Relaxed structures from a DFT study of B on O's site in LiTaO3 (R3c)

They can include metastable forms and reference structures, such as a clean host or a free molecule. Learned potentials proposed many of the starting structures, and made any amorphous part.

A periodic cell (BLi16O47Ta16, charge +4, net moment 1 μB), relaxed in HSE06:
80
Lattice="5.1374 -8.8982 0 -5.1374 -8.8982 0 -5.1374 -2.9661 -9.201" pbc="T T T"
Li -2.611 -16.296 -9.141
Li -5.223 -11.878 -9.088
Ta -2.728 -10.373 -8.748
Ta -5.189 -5.943 -8.522
Ta -5.115 -14.791 -8.419
Ta -7.699 -10.371 -8.413
Li -5.029 -17.745 -7.987
O -4.073 -16.108 -7.504
O -6.673 -11.675 -7.463
O -4.19 -10.567 -7.494
O -4.148 -7.291 -7.483
O -4.164 -19.474 -7.383
O -1.592 -15.006 -7.445
O -4.484 -13.282 -7.432
O -7.06 -8.838 -7.435
O -4.398 -4.476 -7.412
O -6.682 -15.11 -7.309
O -1.581 -11.324 -7.199
O -1.817 -9.011 -7.181
Li -7.496 -13.359 -6.899
Li -5.177 -8.94 -6.913
Li -2.58 -13.366 -6.764
B -1.44 -10.128 -6.493
Ta -2.586 -16.309 -6.161
Ta 0.218 -12.037 -6.223
Ta -5.099 -11.812 -6.151
Ta -2.746 -7.309 -6.202
O -0.808 -10.222 -5.294
O -3.151 -14.743 -5.162
O -6.141 -13.122 -5.153
O -0.964 -13.105 -5.18
O -5.753 -10.292 -5.175
O -3.616 -17.529 -5.102
O -3.49 -12.013 -5.129
O -3.541 -8.669 -5.097
O -6.119 -7.591 -5.084
O -3.208 -5.862 -5.124
O -3.459 -3.102 -5.087
Li -2.543 -19.191 -4.649
Li -0.053 -14.791 -4.544
Li -5.016 -14.655 -4.525
Li -2.666 -10.328 -4.292
Ta -2.548 -13.273 -3.866
Ta -5.13 -8.885 -3.877
Ta 0.028 -8.906 -3.785
Ta -2.518 -4.42 -3.829
Li -2.544 -16.27 -3.05
O -1.549 -14.587 -2.855
O -4.174 -13.562 -2.863
O 1.008 -10.235 -2.907
O -1.63 -9.104 -2.881
O 0.579 -7.336 -2.925
O -1.573 -5.764 -2.855
O -1.622 -18.001 -2.825
O 0.973 -13.536 -2.84
O -1.931 -11.795 -2.813
O -4.132 -10.153 -2.818
O -4.537 -7.395 -2.762
O -1.873 -2.929 -2.813
Li -5.049 -11.844 -2.358
Li -2.584 -7.453 -2.268
Li 0.007 -11.858 -2.215
Ta 0.027 -14.778 -1.596
Ta 2.601 -10.436 -1.588
Ta -0.08 -5.907 -1.575
Ta -2.557 -10.342 -1.5
Li -5.121 -8.807 -0.816
Li -2.54 -13.265 -0.69
O -3.592 -11.657 -0.576
O 1.551 -11.652 -0.576
O -3.175 -8.798 -0.576
O -0.988 -7.205 -0.551
O 1.618 -6.03 -0.554
O -0.662 -4.377 -0.578
O -0.616 -13.306 -0.503
O -0.953 -10.583 -0.492
O 1.886 -8.875 -0.547
O -3.565 -6.115 -0.455
O -0.946 -1.636 -0.513
O -0.994 -16.046 -0.449

A periodic cell (BLi16O47Ta16, charge +3), relaxed in HSE06:
80
Lattice="5.1374 -8.8982 0 -5.1374 -8.8982 0 -5.1374 -2.9661 -9.201" pbc="T T T"
Li -5.083 -11.91 -9.15
Li -2.553 -7.459 -9.145
Ta -5.177 -14.794 -8.458
Ta -7.557 -10.342 -8.54
Ta -5.113 -5.976 -8.524
Ta -2.617 -10.387 -8.439
Li -5.221 -17.67 -8.084
O -4.473 -4.349 -7.559
O -4.117 -16.115 -7.525
O -6.767 -15.048 -7.452
O -1.628 -14.95 -7.458
O -4.531 -13.273 -7.502
O -6.749 -11.679 -7.458
O -4.228 -10.603 -7.47
O -7.038 -8.814 -7.538
O -1.982 -8.815 -7.54
O -4.16 -7.201 -7.463
O -1.555 -11.592 -7.333
O -4.159 -19.243 -7.244
Li -2.661 -13.258 -6.867
Li -5.125 -8.904 -6.825
Li -2.532 -4.474 -6.845
Ta -2.516 -16.189 -6.291
Ta -0.003 -12.085 -6.207
Ta -5.181 -11.881 -6.146
Ta -2.562 -7.454 -6.144
B 0.756 -9.868 -5.969
O -3.624 -17.8 -5.359
O -3.23 -14.832 -5.168
O -6.158 -13.192 -5.172
O -3.527 -12.121 -5.18
O -5.78 -10.355 -5.165
O -3.613 -8.733 -5.195
O -6.138 -7.653 -5.192
O -3.196 -5.92 -5.173
O -3.516 -3.231 -5.183
O -1.012 -13.195 -5.126
O -0.951 -7.711 -5.14
Li -5.168 -14.856 -4.68
Li -5.123 -6.005 -4.548
Li -2.837 -10.409 -4.446
Li -2.491 -1.619 -4.412
Ta -5.204 -8.901 -3.869
Ta -2.586 -4.493 -3.852
Ta -2.615 -13.354 -3.832
Ta -0.023 -8.85 -3.776
O -1.677 -18.022 -2.89
O 0.915 -13.576 -2.866
O -4.251 -13.544 -2.861
O -1.978 -11.825 -2.894
O -4.153 -10.18 -2.871
O 0.977 -10.214 -2.908
O -1.658 -9.174 -2.942
O -4.541 -7.368 -2.906
O 0.668 -7.382 -2.89
O -1.581 -5.793 -2.853
O -1.968 -2.935 -2.896
O -1.619 -14.666 -2.85
Li -5.191 -11.808 -2.363
Li -2.629 -7.438 -2.373
Li -0.014 -11.863 -2.274
Li 2.563 -7.443 -2.216
Ta -0.037 -14.845 -1.614
Ta 0.011 -5.882 -1.581
Ta -2.602 -10.386 -1.535
Ta 2.546 -10.412 -1.549
O -3.579 -11.718 -0.582
O 1.529 -11.689 -0.6
O -0.954 -10.602 -0.598
O -3.208 -8.852 -0.564
O 1.97 -8.864 -0.557
O -0.976 -7.274 -0.593
O 1.604 -6.167 -0.583
O -0.94 -1.724 -0.608
O -0.985 -16.119 -0.509
O -0.62 -13.363 -0.513
O -3.576 -6.185 -0.513
O -0.67 -4.426 -0.547
Li -5.161 -8.931 -0.214
Li 2.474 -13.356 -0.08

A periodic cell (BLi16O47Ta16, charge +2, net moment 1 μB), relaxed in HSE06:
80
Lattice="5.1374 -8.8982 0 -5.1374 -8.8982 0 -5.1374 -2.9661 -9.201" pbc="T T T"
Li -5.139 -11.829 -9.19
Li 0.01 -11.804 -9.093
Ta -7.707 -10.373 -8.451
Ta -2.582 -10.374 -8.469
Ta -5.099 -5.934 -8.469
Ta -5.162 -14.801 -8.449
O -4.194 -19.484 -7.463
O -4.123 -16.121 -7.525
O -1.617 -15.065 -7.512
O -6.783 -15.042 -7.503
O -4.484 -13.299 -7.513
O -6.688 -11.688 -7.528
O -4.21 -10.598 -7.517
O -7.064 -8.857 -7.477
O -1.933 -8.855 -7.503
O -4.136 -7.279 -7.527
O -4.481 -4.452 -7.491
O -1.554 -11.625 -7.443
Li -5.123 -17.748 -7.085
Li -2.522 -13.327 -6.949
Li -5.143 -8.945 -6.877
Li -2.555 -4.426 -6.859
Ta -2.563 -16.338 -6.22
Ta -5.135 -11.866 -6.184
Ta -2.645 -7.426 -6.216
Ta 0.01 -11.898 -6.137
O -1.051 -13.31 -5.327
O -3.422 -3.217 -5.265
O -3.637 -17.639 -5.225
O -3.249 -14.814 -5.19
O -6.127 -13.169 -5.216
O -3.506 -12.075 -5.199
O -5.771 -10.339 -5.218
O -3.627 -8.713 -5.219
O -6.116 -7.638 -5.179
O -0.945 -7.648 -5.238
O -3.181 -5.916 -5.198
Li -5.186 -14.728 -4.616
Li -7.719 -10.401 -4.641
Li -2.765 -10.358 -4.58
Li -5.121 -5.955 -4.566
Ta -2.566 -13.442 -3.996
B -0.495 -11.121 -3.994
Ta -5.189 -8.911 -3.877
Ta -0.031 -8.676 -3.924
Ta -2.567 -4.441 -3.892
O -1.574 -11.693 -3.204
O 0.545 -10.484 -3.207
O -4.099 -10.222 -2.951
O -1.733 -18.058 -2.947
O -1.547 -14.621 -2.905
O 0.968 -13.606 -2.9
O -4.116 -13.52 -2.876
O -1.662 -9.011 -2.926
O -4.548 -7.407 -2.895
O 0.702 -7.369 -2.852
O -1.483 -5.732 -2.949
O -1.986 -2.892 -2.902
Li -5.076 -11.872 -2.347
Li -2.573 -7.328 -2.288
Li 2.602 -7.411 -2.22
Li 0.105 -12.036 -1.991
Ta -0.002 -14.855 -1.567
Ta -2.559 -10.286 -1.583
Ta 2.662 -10.399 -1.516
Ta 0.004 -5.873 -1.542
O -3.561 -11.655 -0.667
O -1.017 -16.153 -0.607
O -0.607 -13.299 -0.614
O 1.545 -11.665 -0.642
O -0.947 -10.599 -0.619
O -3.201 -8.851 -0.599
O 1.926 -8.865 -0.643
O -1.011 -7.189 -0.604
O -3.51 -6.16 -0.589
O 1.638 -6.125 -0.585
O -0.647 -4.356 -0.625
O -0.92 -1.639 -0.562
Li -2.538 -13.338 -0.052
Li 2.541 -13.329 -0.019

A periodic cell (BLi16O47Ta16, charge +1), relaxed in HSE06:
80
Lattice="5.1374 -8.8982 0 -5.1374 -8.8982 0 -5.1374 -2.9661 -9.201" pbc="T T T"
Li -2.563 -16.301 -9.186
Li -5.192 -11.899 -9.177
Ta -5.131 -14.819 -8.467
Ta -2.582 -10.581 -8.511
Ta -7.653 -10.382 -8.481
Ta -5.13 -6.024 -8.484
Li -4.991 -17.833 -8.011
O -4.15 -19.567 -7.56
O -1.581 -11.876 -7.616
O -4.443 -4.428 -7.625
O -4.092 -16.137 -7.538
O -6.757 -15.162 -7.49
O -1.589 -15.07 -7.472
O -4.52 -13.312 -7.477
O -6.662 -11.705 -7.512
O -7.056 -8.87 -7.474
O -4.038 -7.29 -7.528
O -4.165 -10.579 -7.447
Li -7.644 -13.374 -6.945
Li -2.578 -13.419 -6.859
O -1.574 -9.268 -6.927
Li -5.094 -8.883 -6.858
Ta 0.076 -12.019 -6.263
Ta -2.6 -16.339 -6.163
Ta -5.149 -11.848 -6.15
Ta -2.549 -7.348 -6.046
B -0.858 -9.913 -5.923
O -3.585 -17.616 -5.168
O -3.177 -14.767 -5.214
O -6.166 -13.162 -5.191
O -1.011 -13.126 -5.181
O -3.525 -12.061 -5.164
O -5.787 -10.329 -5.18
O -3.613 -8.678 -5.163
O -6.099 -7.622 -5.167
O -3.274 -5.839 -5.19
O -3.513 -3.133 -5.167
O -0.997 -7.381 -5.021
Li -0.064 -14.82 -4.582
Li 2.517 -10.369 -4.609
Li -5.089 -14.75 -4.52
Li -2.775 -10.353 -4.394
Ta -2.582 -13.323 -3.87
Ta -5.182 -8.881 -3.862
Ta -0.026 -8.863 -3.888
Ta -2.562 -4.442 -3.851
O -1.661 -17.973 -2.858
O -1.568 -14.647 -2.89
O -4.195 -13.537 -2.88
O 0.928 -13.531 -2.868
O -1.928 -11.804 -2.911
O -4.151 -10.192 -2.902
O 0.972 -10.206 -2.936
O -1.65 -9.163 -2.945
O -4.514 -7.367 -2.862
O 0.638 -7.279 -2.916
O -1.928 -2.895 -2.913
O -1.59 -5.699 -2.834
Li -2.594 -16.29 -2.374
Li -0.013 -11.825 -2.289
Li -2.542 -7.441 -2.301
Li 0.01 -2.961 -2.251
Ta 0.002 -14.814 -1.614
Ta -2.581 -10.384 -1.567
Ta 2.577 -10.433 -1.613
Ta 0.062 -5.959 -1.558
O -3.587 -11.702 -0.642
O 1.538 -11.685 -0.616
O -0.955 -10.616 -0.573
O 1.898 -8.869 -0.597
O -3.164 -8.835 -0.645
O -0.986 -7.259 -0.617
O -0.624 -4.418 -0.592
O -0.965 -1.745 -0.619
O -0.984 -16.052 -0.465
O -0.634 -13.343 -0.536
O -3.556 -6.121 -0.513
O 1.661 -6.139 -0.514
Li -2.591 -13.278 -0.06
Li -5.096 -8.95 -0.005

A periodic cell (BLi16O47Ta16, net moment 1 μB), relaxed in HSE06:
80
Lattice="5.1374 -8.8982 0 -5.1374 -8.8982 0 -5.1374 -2.9661 -9.201" pbc="T T T"
Li -0.006 -11.855 -8.982
Ta -5.155 -14.813 -8.465
Ta -2.581 -10.374 -8.469
Ta -5.122 -5.925 -8.489
Ta -7.767 -10.355 -8.429
O -1.661 -15.165 -7.619
O -4.162 -16.14 -7.506
O -6.771 -15.026 -7.485
O -4.489 -13.296 -7.527
O -6.709 -11.697 -7.533
O -4.21 -10.568 -7.493
O -7.071 -8.883 -7.458
O -1.919 -8.849 -7.513
O -4.111 -7.247 -7.534
O -4.508 -4.437 -7.52
O -4.213 -19.519 -7.419
O -1.582 -11.642 -7.429
Li -2.533 -13.418 -7.116
Li -5.126 -17.776 -6.961
Li -5.131 -8.882 -6.878
Li -2.635 -4.411 -6.844
Ta -2.599 -16.338 -6.19
Ta -5.187 -11.869 -6.216
Ta -2.574 -7.413 -6.195
Ta -0.142 -12.003 -6.01
O -1.017 -13.686 -5.56
O -3.657 -8.681 -5.253
O -3.646 -17.679 -5.243
O -3.241 -14.822 -5.226
O -6.14 -13.18 -5.233
O -3.551 -12.105 -5.229
O -5.763 -10.36 -5.184
O -0.956 -7.792 -5.216
O -6.134 -7.67 -5.177
O -3.157 -5.919 -5.182
O -3.499 -3.237 -5.188
Li -2.936 -10.336 -4.807
Li 2.519 -10.419 -4.612
Li -5.073 -6.074 -4.592
Li -5.094 -14.747 -4.517
B -1.043 -11.319 -4.193
Ta -2.389 -13.337 -4.137
Ta -5.171 -8.886 -3.856
Ta -2.549 -4.417 -3.877
Ta 0.024 -8.867 -3.819
O -1.459 -14.55 -2.958
O -1.756 -11.62 -3.029
O -4.083 -10.196 -2.952
O -1.482 -5.743 -2.96
O -1.632 -17.971 -2.868
O -4.05 -13.599 -2.949
O 1.05 -10.183 -2.869
O -4.5 -7.359 -2.914
O 0.69 -7.394 -2.889
O -1.892 -2.898 -2.903
O 1.015 -13.546 -2.843
O -1.604 -9.022 -2.823
Li -5.02 -11.927 -2.378
Li -2.533 -16.232 -2.266
Li -2.498 -7.317 -2.234
Li 0.173 -11.875 -2.104
Ta -0.001 -14.818 -1.573
Ta 2.606 -10.371 -1.557
Ta 0.056 -5.866 -1.617
Ta -2.587 -10.277 -1.536
O -3.544 -11.67 -0.657
O -0.589 -4.346 -0.693
O -1.004 -16.114 -0.606
O -0.626 -13.264 -0.627
O 1.567 -11.671 -0.603
O -0.951 -10.57 -0.59
O 1.956 -8.857 -0.568
O -3.244 -8.814 -0.586
O -1.017 -7.154 -0.62
O -3.518 -6.124 -0.561
O 1.661 -6.144 -0.6
O -0.923 -1.649 -0.558
Li -2.568 -13.345 -0.032
Li -0.028 -8.82 -0.037
Li -2.516 -4.419 -0.014

A periodic cell (BLi16O47Ta16, charge -1), relaxed in HSE06:
80
Lattice="5.1374 -8.8982 0 -5.1374 -8.8982 0 -5.1374 -2.9661 -9.201" pbc="T T T"
Li 0.004 -11.854 -8.923
Ta -5.159 -14.804 -8.476
Ta -2.577 -10.388 -8.47
Ta -5.12 -5.909 -8.478
Ta -7.779 -10.349 -8.438
O -1.665 -15.161 -7.614
O -4.168 -16.132 -7.505
O -6.773 -15.025 -7.489
O -4.484 -13.298 -7.526
O -6.725 -11.697 -7.543
O -4.231 -10.57 -7.507
O -7.079 -8.877 -7.464
O -1.925 -8.841 -7.524
O -4.117 -7.25 -7.529
O -4.506 -4.437 -7.517
O -4.22 -19.499 -7.421
O -1.608 -11.63 -7.422
Li -2.53 -13.416 -7.107
Li -5.131 -17.778 -6.974
Li -5.147 -8.883 -6.895
Li -2.652 -4.387 -6.83
Ta -2.609 -16.324 -6.184
Ta -5.203 -11.868 -6.224
Ta -2.576 -7.414 -6.197
Ta -0.171 -11.974 -5.926
O -1.031 -13.662 -5.575
O -6.143 -13.205 -5.252
O -3.645 -8.701 -5.258
O -3.652 -17.679 -5.245
O -3.222 -14.812 -5.225
O -3.613 -12.116 -5.207
O -5.782 -10.357 -5.191
O -0.958 -7.781 -5.219
O -6.131 -7.669 -5.185
O -3.174 -5.931 -5.178
O -3.443 -3.234 -5.195
Li -2.872 -10.378 -4.888
Li 2.518 -10.417 -4.612
Li -5.093 -6.066 -4.586
Li -5.079 -14.752 -4.518
B -1.043 -11.338 -4.171
Ta -2.355 -13.265 -4.142
Ta -5.158 -8.893 -3.863
Ta -2.548 -4.406 -3.897
Ta 0.005 -8.892 -3.829
O -1.445 -14.537 -2.972
O -1.786 -11.612 -2.966
O -1.476 -5.743 -2.972
O -1.619 -17.966 -2.866
O -4.052 -13.592 -2.93
O -4.1 -10.195 -2.94
O -4.499 -7.359 -2.921
O 0.674 -7.407 -2.9
O -1.878 -2.899 -2.895
O 1.033 -13.552 -2.839
O 1.08 -10.151 -2.847
O -1.61 -9.019 -2.822
Li -5.018 -11.929 -2.368
Li -2.546 -16.221 -2.286
Li 0.173 -11.874 -2.179
Li -2.485 -7.309 -2.222
Ta -0.009 -14.814 -1.588
Ta 2.614 -10.372 -1.559
Ta 0.06 -5.849 -1.637
Ta -2.588 -10.288 -1.536
O -0.59 -4.344 -0.688
O -1.011 -16.106 -0.611
O -0.629 -13.258 -0.632
O -3.541 -11.672 -0.644
O 1.567 -11.671 -0.608
O -0.951 -10.544 -0.568
O 1.959 -8.86 -0.564
O -3.254 -8.808 -0.592
O -1.029 -7.147 -0.628
O -3.525 -6.113 -0.566
O 1.654 -6.148 -0.606
O -0.916 -1.643 -0.551
Li -2.571 -13.363 -0.025
Li -0.035 -8.788 -0.04
Li -2.508 -4.425 -0.015

A periodic cell (BLi16O47Ta16, charge -2, net moment 1 μB), relaxed in HSE06:
80
Lattice="5.1374 -8.8982 0 -5.1374 -8.8982 0 -5.1374 -2.9661 -9.201" pbc="T T T"
Li 0.017 -11.875 -8.892
Ta -5.139 -14.824 -8.479
Ta -2.581 -10.369 -8.531
Ta -5.12 -5.912 -8.486
Ta -7.774 -10.321 -8.438
O -1.652 -15.131 -7.593
O -4.158 -16.133 -7.491
O -6.763 -15.033 -7.478
O -4.498 -13.299 -7.526
O -6.729 -11.687 -7.517
O -4.187 -10.56 -7.455
O -7.056 -8.854 -7.472
O -1.941 -8.866 -7.477
O -4.111 -7.24 -7.504
O -4.539 -4.413 -7.496
O -4.208 -19.469 -7.395
O -1.623 -11.57 -7.355
Li -2.515 -13.408 -7.041
Li -5.135 -17.764 -6.942
Li -5.135 -8.861 -6.892
Li -2.701 -4.386 -6.841
Ta -2.585 -16.333 -6.152
Ta -5.225 -11.891 -6.226
Ta -2.568 -7.394 -6.183
Ta -0.152 -11.864 -5.907
Li -2.698 -10.433 -5.72
O -1.008 -13.579 -5.489
O -3.575 -12.123 -5.264
O -3.587 -17.637 -5.209
O -3.203 -14.797 -5.213
O -6.136 -13.211 -5.221
O -5.77 -10.371 -5.176
O -3.612 -8.729 -5.246
O -0.958 -7.754 -5.218
O -6.094 -7.669 -5.182
O -3.187 -5.912 -5.166
O -3.45 -3.205 -5.17
Li 2.547 -10.376 -4.578
Li -5.108 -6.055 -4.614
Li 0.08 -6.032 -4.51
Ta -2.395 -13.231 -4.114
B -1.129 -11.197 -4.148
Ta -0.112 -9.146 -3.964
Ta -5.095 -8.939 -3.86
Ta -2.556 -4.402 -3.874
O -1.472 -14.55 -2.956
O -1.599 -17.971 -2.879
O -4.055 -13.578 -2.937
O -1.843 -11.636 -2.943
O -4.488 -7.361 -2.918
O 0.588 -7.391 -2.891
O -1.536 -5.727 -2.918
O -1.866 -2.907 -2.878
O 0.999 -13.525 -2.843
O -4.167 -10.21 -2.827
O 1.115 -10.138 -2.825
O -1.672 -9.019 -2.742
Li -2.618 -16.27 -2.534
Li -5.014 -11.971 -2.25
Li 0.143 -11.82 -2.188
Li -2.495 -7.322 -2.229
Ta 0.076 -5.947 -1.691
Ta -0.022 -14.822 -1.604
Ta 2.621 -10.369 -1.572
Ta -2.59 -10.247 -1.522
O -0.555 -4.357 -0.681
O -0.978 -16.121 -0.581
O -0.634 -13.279 -0.616
O -3.531 -11.672 -0.604
O 1.576 -11.674 -0.599
O -0.941 -10.568 -0.564
O -1.032 -7.155 -0.581
O -3.525 -6.109 -0.571
O 1.67 -6.137 -0.592
O 1.956 -8.872 -0.538
O -3.277 -8.803 -0.528
O -0.913 -1.633 -0.541
Li -0.041 -8.833 -0.118
Li -2.449 -4.426 -0.013
Li 2.537 -4.429 -0.022

A periodic cell (BLi16O47Ta16, charge -3), relaxed in HSE06:
80
Lattice="5.1374 -8.8982 0 -5.1374 -8.8982 0 -5.1374 -2.9661 -9.201" pbc="T T T"
Li -2.603 -7.485 -9.19
Li -5.123 -3.118 -9.164
Ta -5.162 -14.805 -8.458
Ta -7.649 -10.389 -8.507
Ta -5.071 -5.995 -8.462
Ta -2.397 -10.435 -8.259
O -1.891 -8.598 -7.773
O -1.5 -12.033 -7.725
O -4.143 -19.58 -7.593
O -4.476 -4.46 -7.564
O -4.117 -16.131 -7.526
O -1.619 -15.096 -7.521
O -4.474 -13.284 -7.498
O -6.653 -11.683 -7.507
O -7.048 -8.88 -7.492
O -6.707 -15.008 -7.423
O -4.088 -10.572 -7.412
O -4.085 -7.247 -7.448
Li -4.979 -17.865 -7.286
Li -2.535 -13.459 -6.899
Li -5.084 -8.859 -6.838
Li -2.67 -4.526 -6.808
Ta -2.569 -16.317 -6.179
Ta -5.144 -11.869 -6.152
Ta -0.136 -11.719 -6.228
Ta -2.36 -7.633 -6.116
B -1.146 -9.962 -5.768
O -3.544 -17.612 -5.219
O -3.19 -14.778 -5.223
O -1.054 -13.175 -5.205
O -6.151 -13.134 -5.187
O -5.773 -10.317 -5.205
O -3.663 -8.657 -5.161
O -6.085 -7.595 -5.18
O -3.136 -5.934 -5.199
O -3.603 -3.19 -5.206
O -3.564 -12.097 -5.126
O -0.87 -7.277 -4.998
Li -5.063 -5.919 -4.778
Li 2.461 -10.457 -4.522
Li -5.063 -14.689 -4.439
Li -2.781 -10.39 -4.434
Ta -0.153 -8.978 -4.16
Ta -2.512 -13.361 -3.876
Ta -2.631 -4.494 -3.923
Ta -5.179 -8.879 -3.847
O 0.974 -10.16 -2.958
O -2.003 -2.896 -2.972
O -1.663 -17.953 -2.886
O -4.183 -13.573 -2.906
O 0.883 -13.578 -2.913
O -1.924 -11.838 -2.881
O -4.165 -10.209 -2.899
O -1.677 -9.138 -2.905
O -4.504 -7.383 -2.856
O 0.604 -7.357 -2.887
O -1.594 -14.681 -2.835
O -1.604 -5.678 -2.835
Li 0.039 -11.828 -2.372
Li -2.517 -7.406 -2.318
Li -0.099 -3.018 -2.211
Li 2.468 -7.465 -2.135
Ta -0.002 -14.83 -1.56
Ta -2.547 -10.366 -1.584
Ta 2.526 -10.374 -1.604
Ta 0.098 -6.025 -1.609
O -0.942 -1.793 -0.704
O -0.609 -13.282 -0.608
O -3.526 -11.712 -0.612
O 1.546 -11.68 -0.619
O -0.928 -10.566 -0.575
O -3.198 -8.858 -0.628
O -0.997 -7.291 -0.614
O 1.657 -6.258 -0.558
O -3.495 -6.116 -0.578
O -0.565 -4.451 -0.597
O -0.931 -16.125 -0.496
O 2.011 -8.86 -0.548
Li 0.097 -8.88 -0.025
Li -2.494 -4.402 -0.029

A periodic cell (BLi16O47Ta16, charge +2, net moment 1 μB), relaxed in HSE06:
80
Lattice="5.1374 -8.8982 0 -5.1374 -8.8982 0 -5.1374 -2.9661 -9.201" pbc="T T T"
Li -5.091 -11.893 -9.156
Li -2.568 -7.475 -9.151
Ta -5.183 -14.794 -8.459
Ta -7.568 -10.348 -8.539
Ta -5.103 -5.938 -8.487
Ta -2.616 -10.41 -8.445
Li -5.226 -17.678 -8.08
O -4.512 -4.342 -7.561
O -4.125 -16.114 -7.522
O -6.776 -15.044 -7.46
O -1.637 -14.97 -7.462
O -4.52 -13.279 -7.506
O -6.749 -11.683 -7.456
O -4.236 -10.612 -7.483
O -7.042 -8.823 -7.534
O -1.981 -8.828 -7.542
O -4.158 -7.204 -7.463
O -1.563 -11.619 -7.408
O -4.177 -19.212 -7.286
Li -2.617 -13.255 -6.878
Li -5.12 -8.907 -6.848
Li -2.582 -4.468 -6.833
Ta -2.525 -16.204 -6.287
Ta 0.011 -11.969 -6.168
Ta -5.172 -11.895 -6.143
Ta -2.554 -7.466 -6.145
B 0.746 -9.871 -5.963
O -3.609 -17.799 -5.357
O -3.212 -14.827 -5.173
O -6.115 -13.217 -5.164
O -3.515 -12.109 -5.185
O -5.781 -10.366 -5.168
O -3.61 -8.747 -5.201
O -6.133 -7.652 -5.194
O -3.197 -5.954 -5.159
O -3.439 -3.311 -5.204
O -0.99 -13.136 -5.068
O -0.949 -7.675 -5.135
Li -5.127 -5.978 -4.573
Li -0.014 -5.963 -4.622
Li -2.806 -10.407 -4.455
Li -2.513 -1.655 -4.444
Ta -5.203 -8.905 -3.88
Ta -2.584 -4.495 -3.87
Ta -2.584 -13.347 -3.849
Ta -0.037 -8.863 -3.795
O -1.676 -18.021 -2.898
O -1.607 -14.668 -2.856
O 0.931 -13.578 -2.861
O -4.237 -13.545 -2.866
O -1.985 -11.818 -2.871
O -4.156 -10.181 -2.872
O 0.968 -10.231 -2.93
O -1.665 -9.168 -2.939
O -4.538 -7.377 -2.908
O 0.671 -7.386 -2.913
O -1.561 -5.811 -2.868
O -1.958 -2.939 -2.894
Li -2.609 -7.427 -2.374
Li -0.017 -11.87 -2.272
Li -0.051 -2.925 -2.331
Li 2.549 -7.438 -2.212
Ta -0.029 -14.851 -1.619
Ta 2.544 -10.417 -1.568
Ta 0.01 -5.868 -1.584
Ta -2.609 -10.387 -1.536
O -3.582 -11.715 -0.582
O 1.52 -11.687 -0.608
O -0.96 -10.591 -0.59
O -3.224 -8.85 -0.556
O 1.955 -8.863 -0.59
O -0.987 -7.268 -0.592
O 1.609 -6.172 -0.6
O -0.661 -4.419 -0.554
O -0.952 -1.73 -0.616
O -0.981 -16.12 -0.523
O -0.62 -13.362 -0.519
O -3.565 -6.172 -0.529
Li 2.5 -13.345 -0.086
Li -5.187 -8.943 -0.133

A periodic cell (BLi16O47Ta16, charge +5), relaxed in DD-RSH-CAM:
80
Lattice="5.1374 -8.8982 0 -5.1374 -8.8982 0 -5.1374 -2.9661 -9.201" pbc="T T T"
Li -2.622 -16.331 -9.12
Li -5.231 -11.889 -9.097
Ta -2.72 -10.397 -8.752
Ta -5.25 -5.905 -8.582
Ta -5.122 -14.804 -8.415
Ta -7.694 -10.378 -8.426
Li -5.002 -17.757 -8
O -4.097 -16.109 -7.479
O -1.61 -15.026 -7.46
O -6.657 -11.655 -7.466
O -4.166 -10.577 -7.491
O -4.268 -7.296 -7.488
O -4.151 -19.502 -7.395
O -4.516 -13.291 -7.429
O -7.114 -8.843 -7.423
O -4.423 -4.495 -7.407
O -6.706 -15.145 -7.311
O -1.559 -11.208 -7.14
O -1.804 -8.916 -7.117
Li -7.469 -13.357 -6.91
Li -5.261 -9 -6.947
Li -2.62 -13.418 -6.733
B -1.421 -10.025 -6.445
Ta 0.214 -12.042 -6.258
Ta -2.885 -7.299 -6.323
Ta -2.598 -16.302 -6.151
Ta -5.079 -11.815 -6.164
O -0.795 -10.102 -5.253
O -3.145 -14.741 -5.164
O -6.153 -13.087 -5.156
O -0.987 -13.068 -5.195
O -5.708 -10.275 -5.198
O -3.195 -5.862 -5.164
O -3.647 -17.524 -5.074
O -3.501 -12.041 -5.123
O -3.508 -8.613 -5.086
O -6.132 -7.614 -5.089
O -3.487 -3.109 -5.088
Li -7.623 -10.317 -4.78
Li -0.074 -14.787 -4.551
Li -4.956 -14.502 -4.472
Li -2.668 -10.313 -4.284
Ta -2.515 -13.271 -3.867
Ta -5.137 -8.884 -3.876
Ta -2.529 -4.441 -3.859
Ta 0.108 -9.005 -3.702
Li -2.526 -16.267 -2.958
O -1.521 -14.584 -2.872
O -4.148 -13.585 -2.873
O -1.598 -9.116 -2.881
O 0.586 -7.385 -2.893
O -1.527 -5.766 -2.915
O -1.623 -18.039 -2.839
O 0.991 -13.567 -2.844
O -1.939 -11.794 -2.809
O 1.002 -10.291 -2.803
O -4.117 -10.143 -2.83
O -1.889 -2.954 -2.802
O -4.562 -7.411 -2.743
Li -5.017 -11.866 -2.488
Li -2.577 -7.47 -2.285
Li -0.019 -11.92 -2.167
Ta 0.038 -14.783 -1.595
Ta 2.627 -10.483 -1.582
Ta -0.069 -5.914 -1.591
Ta -2.56 -10.35 -1.495
Li -5.097 -8.768 -0.836
Li -2.543 -13.268 -0.676
O -3.599 -11.649 -0.563
O -3.157 -8.794 -0.588
O -0.996 -7.174 -0.554
O -0.653 -4.369 -0.597
O -0.6 -13.29 -0.525
O 1.574 -11.645 -0.529
O -0.964 -10.608 -0.485
O 1.926 -8.884 -0.549
O 1.613 -6.052 -0.546
O -0.934 -1.584 -0.496
O -0.999 -16.019 -0.433
O -3.578 -6.124 -0.445
